Relaxed structures: Co5Te6

Films of Co5Te6 with (10-11) faces were cut to different thicknesses. Each has the bulk's composition, and bare surfaces. The in-plane lattice was held at the bulk's, and all atoms relaxed.

Co5Te6 (R-3), relaxed in r2SCAN:
{"group": "R-3", "cell": {"a": 6.661, "c": 16.1}, "sites": [["Co", "3a", 0, 0, 0], ["Co", "6c", 0, 0, 0.1665], ["Co", "6c", 0, 0, 0.3399], ["Te", "18f", 0.0023, 0.329, 0.7476]]}

The (10-11) surface of Co5Te6 (R-3), 5.4 Å film, relaxed in r2SCAN:
11
Lattice="6.6014 -0.0688 0 -3.1814 5.7846 0 0 0 17.5118" pbc="T T F"
Te -1.271 3.165 6.703
Te 2.081 4.128 7.147
Co 5.352 0.784 7.55
Te 2.931 0.693 8.019
Co -2.348 4.936 8.19
Co -0.041 3.906 8.756
Co 2.266 2.875 9.322
Te 0.168 1.333 9.493
Co 4.349 1.174 9.962
Te 4.438 3.614 10.365
Te 1.189 4.646 10.809

The (10-11) surface of Co5Te6 (R-3), 5.4 Å film, relaxed in PBEsol:
11
Lattice="6.465 0.0003 0 -3.056 5.6971 0 0 0 17.5118" pbc="T T F"
Te -1.217 3.09 6.737
Te 2.065 4.073 7.123
Co 5.277 0.799 7.564
Te 2.866 0.707 7.996
Co -2.282 4.859 8.194
Co 0 3.868 8.756
Co 2.282 2.878 9.318
Te 0.19 1.332 9.516
Co 4.245 1.241 9.948
Te 4.4 3.665 10.388
Te 1.218 4.647 10.775

The (10-11) surface of Co5Te6 (R-3), 10.8 Å film, relaxed in r2SCAN:
22
Lattice="6.6014 -0.0688 0 -3.1814 5.7846 0 0 0 22.9076" pbc="T T F"
Te -1.229 3.251 6.605
Co 5.25 0.786 7.278
Te 2.108 4.048 7.268
Co -2.291 5.086 8.063
Te 3.031 0.726 8.228
Co -0.083 3.895 8.795
Te -0.088 1.344 9.234
Co 2.12 2.72 9.657
Te 4.354 3.8 10.16
Co 4.323 1.275 10.528
Te 0.973 4.575 10.985
Te 2.085 1.358 11.923
Co -1.265 4.658 12.379
Te 5.306 2.064 12.748
Co 0.938 3.212 13.25
Te 3.146 4.588 13.673
Co 3.141 2.038 14.113
Te 0.027 5.207 14.679
Co 5.349 0.846 14.844
Te 0.95 1.884 15.64
Co -2.192 5.147 15.63
Te 4.287 2.681 16.303

The (10-11) surface of Co5Te6 (R-3), 10.8 Å film, relaxed in PBEsol:
22
Lattice="6.465 0.0003 0 -3.056 5.6971 0 0 0 22.9076" pbc="T T F"
Te -1.128 3.147 6.649
Co 5.233 0.773 7.319
Te 2.14 3.965 7.299
Co -2.159 5.007 8.068
Te 3.018 0.717 8.245
Co -0.007 3.816 8.817
Te -0.027 1.312 9.289
Co 2.145 2.692 9.676
Te 4.321 3.816 10.175
Co 4.252 1.296 10.513
Te 1.013 4.542 10.986
Te 2.044 1.367 11.921
Co -1.195 4.612 12.394
Te 5.201 2.092 12.732
Co 0.912 3.216 13.231
Te 3.083 4.596 13.619
Co 3.063 2.092 14.09
Te 0.039 5.191 14.662
Co 5.216 0.901 14.839
Te 0.916 1.943 15.609
Co -2.176 5.135 15.589
Te 4.185 2.761 16.259

The (10-11) surface of Co5Te6 (R-3), 16.2 Å film, relaxed in r2SCAN:
33
Lattice="6.6014 -0.0688 0 -3.1814 5.7846 0 0 0 28.3033" pbc="T T F"
Te -1.269 3.267 6.578
Te 2.081 4.063 7.243
Co 5.214 0.799 7.255
Co -2.318 5.102 8.057
Te 3.004 0.738 8.225
Co -0.119 3.9 8.77
Te -0.129 1.355 9.219
Co 2.088 2.75 9.601
Te 4.32 3.802 10.152
Co 4.286 1.287 10.541
Te 0.939 4.594 10.962
Te 2.06 1.391 11.882
Co -1.31 4.659 12.338
Te 5.293 2.029 12.806
Co 0.926 3.33 13.219
Te 3.172 4.575 13.741
Co 3.099 2.027 14.152
Te -0.155 5.263 14.562
Co 5.272 0.724 15.084
Te 0.905 2.024 15.498
Co -2.274 5.248 15.966
Te 4.138 2.662 16.421
Te 2.078 5.244 17.341
Co 1.913 2.767 17.762
Te 1.879 0.252 18.151
Co 4.11 1.303 18.702
Te -0.274 2.768 19.085
Co 6.317 0.153 19.533
Te 3.195 3.315 20.079
Co -1.267 4.805 20.246
Co 0.985 3.254 21.048
Te 4.117 -0.01 21.06
Te 0.866 0.856 21.726

The (10-11) surface of Co5Te6 (R-3), 16.2 Å film, relaxed in PBEsol:
33
Lattice="6.465 0.0003 0 -3.056 5.6971 0 0 0 28.3033" pbc="T T F"
Te -1.14 3.147 6.637
Co 5.234 0.774 7.314
Te 2.144 3.966 7.289
Co -2.157 5.003 8.081
Te 3.023 0.71 8.253
Co -0.009 3.807 8.804
Te -0.032 1.306 9.294
Co 2.145 2.701 9.636
Te 4.32 3.794 10.182
Co 4.246 1.287 10.539
Te 1.013 4.54 10.981
Te 2.056 1.373 11.903
Co -1.204 4.58 12.35
Te 5.224 2.04 12.806
Co 0.955 3.304 13.218
Te 3.16 4.563 13.734
Co 3.056 2.04 14.152
Te -0.103 5.213 14.57
Co 5.158 0.776 15.086
Te 0.889 2.04 15.497
Co -2.204 5.196 15.954
Te 4.057 2.707 16.4
Te 2.043 5.237 17.323
Co 1.867 2.792 17.764
Te 1.793 0.286 18.121
Co 3.968 1.378 18.667
Te -0.32 2.774 19.009
Co 6.122 0.273 19.5
Te 3.09 3.369 20.051
Co -1.251 4.773 20.223
Te 3.969 0.114 21.015
Co 0.879 3.306 20.989
Te 0.788 0.932 21.666
